Relaxed structures: Ca3Ga2O6

Films of Ca3Ga2O6 with (101) faces were cut to different thicknesses. Each has the bulk's composition, and bare surfaces. Indices refer to the conventional cell of the ordered crystal (I4/mmm). The in-plane lattice was held at the bulk's, and all atoms relaxed.

Ca3Ga2O6 (I4/mmm), relaxed in r2SCAN+D3(BJ)-ATM:
{"group": "I4/mmm", "cell": {"a": 3.757, "c": 18.898}, "sites": [["Ca", "2a", 0, 0, 0], ["Ca", "4e", 0, 0, 0.182], ["Ga", "4e", 0, 0, 0.3978], ["O", "4e", 0, 0, 0.2998], ["O", "8g", 0, 0.5, 0.0816]]}

The (101) surface of Ca3Ga2O6 (I4/mmm), 3.7 Å film, relaxed in HSE06:
11
Lattice="3.7673 0 0 -1.8837 9.6842 0 0 0 16.0903" pbc="T T F"
O 1.884 8.612 6.387
Ga 0 8.186 6.711
O 0 6.396 7.169
O 1.884 2.29 7.641
Ca 0 4.216 7.631
Ca 0 0.741 8.045
O 0 8.876 8.45
Ca 1.884 6.951 8.459
O 1.884 4.771 8.921
Ga 1.884 2.981 9.379
O 0 2.555 9.703

The (101) surface of Ca3Ga2O6 (I4/mmm), 3.7 Å film, relaxed in PBEsol:
11
Lattice="3.7646 0 0 -1.8823 9.6209 0 0 0 16.0903" pbc="T T F"
O 1.882 8.567 6.406
Ga 0 8.138 6.71
O 0 6.342 7.177
O 1.882 2.266 7.632
Ca 0 4.181 7.641
Ca 0 0.737 8.045
Ca 1.882 6.913 8.449
O 0 8.828 8.458
O 1.882 4.752 8.913
Ga 1.882 2.956 9.38
O 0 2.527 9.684

The (101) surface of Ca3Ga2O6 (I4/mmm), 3.7 Å film, relaxed in r2SCAN:
11
Lattice="3.7661 0 0 -1.8831 9.6631 0 0 0 16.0903" pbc="T T F"
O 1.883 8.594 6.401
Ga 0 8.171 6.712
O 0 6.38 7.17
O 1.883 2.283 7.635
Ca 0 4.2 7.625
Ca 0 0.74 8.045
Ca 1.883 6.943 8.466
O 0 8.86 8.456
O 1.883 4.762 8.92
Ga 1.883 2.972 9.378
O 0 2.549 9.69

The (101) surface of Ca3Ga2O6 (I4/mmm), 3.7 Å film, relaxed in r2SCAN+D3(BJ)-ATM:
11
Lattice="3.7569 0 0 -1.8784 9.6342 0 0 0 16.0903" pbc="T T F"
O 1.878 8.576 6.394
Ga 0 8.148 6.707
O 0 6.358 7.164
O 1.878 2.28 7.635
Ca 0 4.184 7.622
Ca 0 0.738 8.045
Ca 1.878 6.926 8.469
O 0 8.829 8.456
O 1.878 4.751 8.927
Ga 1.878 2.962 9.383
O 0 2.533 9.696

The (101) surface of Ca3Ga2O6 (I4/mmm), 7.4 Å film, relaxed in HSE06:
22
Lattice="3.7673 0 0 -1.8837 9.6842 0 0 0 19.7822" pbc="T T F"
O 1.884 8.541 6.382
Ga 0 8.104 6.73
O 0 6.388 7.349
O 1.884 2.583 7.629
Ca 0 4.159 7.675
Ca 0 0.825 7.926
O 0 9.183 8.288
Ca 1.884 6.941 8.743
O 1.884 4.798 9.343
Ga 1.884 2.942 9.543
O 0 2.572 9.603
Ga 0 8.967 10.239
O 1.884 9.337 10.179
O 0 7.11 10.439
Ca 0 4.967 11.039
O 1.884 2.726 11.494
Ca 0 1.399 11.856
Ca 1.884 7.749 12.107
O 0 9.325 12.153
O 1.884 5.52 12.433
Ga 1.884 3.804 13.052
O 0 3.368 13.4

The (101) surface of Ca3Ga2O6 (I4/mmm), 7.4 Å film, relaxed in PBEsol:
22
Lattice="3.7646 0 0 -1.8823 9.6209 0 0 0 19.7822" pbc="T T F"
O 1.882 8.492 6.408
Ga 0 8.043 6.732
O 0 6.33 7.371
O 1.882 2.565 7.628
Ca 0 4.127 7.695
Ca 0 0.819 7.932
O 0 9.141 8.285
Ca 1.882 6.904 8.748
O 1.882 4.776 9.349
Ga 1.882 2.911 9.547
O 0 2.546 9.612
Ga 0 8.92 10.235
O 1.882 9.284 10.171
O 0 7.054 10.433
Ca 0 4.926 11.034
O 1.882 2.69 11.497
Ca 0 1.391 11.85
Ca 1.882 7.704 12.088
O 0 9.265 12.154
O 1.882 5.501 12.411
Ga 1.882 3.788 13.051
O 0 3.339 13.374

The (101) surface of Ca3Ga2O6 (I4/mmm), 7.4 Å film, relaxed in r2SCAN:
22
Lattice="3.7661 0 0 -1.8831 9.6631 0 0 0 19.7822" pbc="T T F"
O 1.883 8.519 6.391
Ga 0 8.081 6.722
O 0 6.369 7.352
O 1.883 2.556 7.633
Ca 0 4.15 7.681
Ca 0 0.822 7.926
O 0 9.149 8.288
Ca 1.883 6.942 8.744
O 1.883 4.787 9.334
Ga 1.883 2.926 9.545
O 0 2.566 9.61
Ga 0 8.956 10.238
O 1.883 9.317 10.172
O 0 7.096 10.448
Ca 0 4.94 11.038
O 1.883 2.733 11.494
Ca 0 1.398 11.856
Ca 1.883 7.733 12.102
O 0 9.326 12.149
O 1.883 5.513 12.431
Ga 1.883 3.801 13.06
O 0 3.364 13.391

The (101) surface of Ca3Ga2O6 (I4/mmm), 7.4 Å film, relaxed in r2SCAN+D3(BJ)-ATM:
22
Lattice="3.7569 0 0 -1.8784 9.6342 0 0 0 19.7822" pbc="T T F"
O 1.878 8.5 6.385
Ga 0 8.059 6.719
O 0 6.349 7.351
O 1.878 2.545 7.633
Ca 0 4.139 7.683
Ca 0 0.821 7.926
O 0 9.118 8.29
Ca 1.878 6.927 8.747
O 1.878 4.774 9.334
Ga 1.878 2.914 9.545
O 0 2.554 9.612
Ga 0 8.933 10.237
O 1.878 9.293 10.17
O 0 7.073 10.448
Ca 0 4.92 11.035
O 1.878 2.729 11.493
Ca 0 1.392 11.856
Ca 1.878 7.708 12.099
O 0 9.302 12.149
O 1.878 5.498 12.431
Ga 1.878 3.788 13.063
O 0 3.347 13.397

The (101) surface of Ca3Ga2O6 (I4/mmm), 11.1 Å film, relaxed in HSE06:
33
Lattice="3.7673 0 0 -1.8837 9.6842 0 0 0 23.4741" pbc="T T F"
O 1.884 8.576 6.403
Ga 0 8.143 6.78
O 0 6.453 7.455
O 1.884 2.696 7.605
Ca 0 4.224 7.684
Ca 0 0.863 7.904
O 0 9.262 8.306
Ca 1.884 6.981 8.865
O 1.884 4.854 9.415
Ga 1.884 2.998 9.527
O 0 2.561 9.561
Ga 0 8.957 10.242
O 1.884 9.222 10.165
O 0 7.126 10.637
Ca 0 4.9 11.15
O 1.884 2.931 11.463
Ca 0 1.483 11.737
O 1.884 0.035 12.011
Ca 1.884 7.75 12.324
O 1.884 5.524 12.837
Ga 1.884 3.692 13.232
O 0 3.427 13.309
O 0 0.404 13.913
Ga 0 9.652 13.947
O 0 7.796 14.059
Ca 0 5.669 14.609
O 1.884 3.387 15.169
Ca 0 2.103 15.57
Ca 1.884 8.426 15.79
O 1.884 0.269 15.869
O 1.884 6.196 16.019
Ga 1.884 4.507 16.694
O 0 4.074 17.071

The (101) surface of Ca3Ga2O6 (I4/mmm), 11.1 Å film, relaxed in PBEsol:
33
Lattice="3.7646 0 0 -1.8823 9.6209 0 0 0 23.4741" pbc="T T F"
O 1.882 8.519 6.431
Ga 0 8.077 6.785
O 0 6.392 7.486
O 1.882 2.678 7.606
Ca 0 4.185 7.706
Ca 0 0.852 7.913
O 0 9.22 8.302
Ca 1.882 6.938 8.873
O 1.882 4.829 9.429
Ga 1.882 2.964 9.531
O 0 2.533 9.568
Ga 0 8.902 10.238
O 1.882 9.17 10.156
O 0 7.067 10.641
Ca 0 4.864 11.15
O 1.882 2.906 11.468
Ca 0 1.473 11.737
O 1.882 0.04 12.006
Ca 1.882 7.703 12.324
O 1.882 5.5 12.833
Ga 1.882 3.665 13.237
O 0 3.397 13.318
O 0 0.413 13.906
Ga 0 9.603 13.943
O 0 7.738 14.045
Ca 0 5.629 14.602
O 1.882 3.347 15.172
Ca 0 2.094 15.561
Ca 1.882 8.382 15.768
O 1.882 0.269 15.868
O 1.882 6.175 15.988
Ga 1.882 4.49 16.689
O 0 4.048 17.043

The (101) surface of Ca3Ga2O6 (I4/mmm), 11.1 Å film, relaxed in r2SCAN:
33
Lattice="3.7661 0 0 -1.8831 9.6631 0 0 0 23.4741" pbc="T T F"
O 1.883 8.547 6.41
Ga 0 8.114 6.767
O 0 6.427 7.45
O 1.883 2.658 7.609
Ca 0 4.207 7.687
Ca 0 0.855 7.907
O 0 9.221 8.303
Ca 1.883 6.977 8.856
O 1.883 4.839 9.4
Ga 1.883 2.98 9.527
O 0 2.561 9.567
Ga 0 8.942 10.239
O 1.883 9.218 10.16
O 0 7.109 10.636
Ca 0 4.882 11.145
O 1.883 2.931 11.462
Ca 0 1.48 11.737
O 1.883 0.028 12.013
Ca 1.883 7.74 12.329
O 1.883 5.513 12.838
Ga 1.883 3.68 13.235
O 0 3.404 13.314
O 0 0.398 13.907
Ga 0 9.642 13.947
O 0 7.783 14.074
Ca 0 5.645 14.618
O 1.883 3.401 15.171
Ca 0 2.104 15.567
Ca 1.883 8.415 15.787
O 1.883 0.302 15.865
O 1.883 6.195 16.024
Ga 1.883 4.508 16.707
O 0 4.075 17.064

The (101) surface of Ca3Ga2O6 (I4/mmm), 11.1 Å film, relaxed in r2SCAN+D3(BJ)-ATM:
33
Lattice="3.7569 0 0 -1.8784 9.6342 0 0 0 23.4741" pbc="T T F"
O 1.878 8.527 6.408
Ga 0 8.091 6.768
O 0 6.407 7.454
O 1.878 2.644 7.613
Ca 0 4.195 7.695
Ca 0 0.855 7.91
O 0 9.189 8.308
Ca 1.878 6.96 8.863
O 1.878 4.826 9.404
Ga 1.878 2.967 9.53
O 0 2.55 9.572
Ga 0 8.918 10.241
O 1.878 9.197 10.162
O 0 7.087 10.638
Ca 0 4.866 11.146
O 1.878 2.922 11.462
Ca 0 1.475 11.737
O 1.878 0.028 12.012
Ca 1.878 7.719 12.328
O 1.878 5.497 12.836
Ga 1.878 3.666 13.233
O 0 3.388 13.312
O 0 0.4 13.902
Ga 0 9.617 13.944
O 0 7.759 14.07
Ca 0 5.624 14.611
O 1.878 3.395 15.166
Ca 0 2.096 15.564
Ca 1.878 8.39 15.779
O 1.878 0.306 15.861
O 1.878 6.178 16.02
Ga 1.878 4.494 16.706
O 0 4.057 17.066
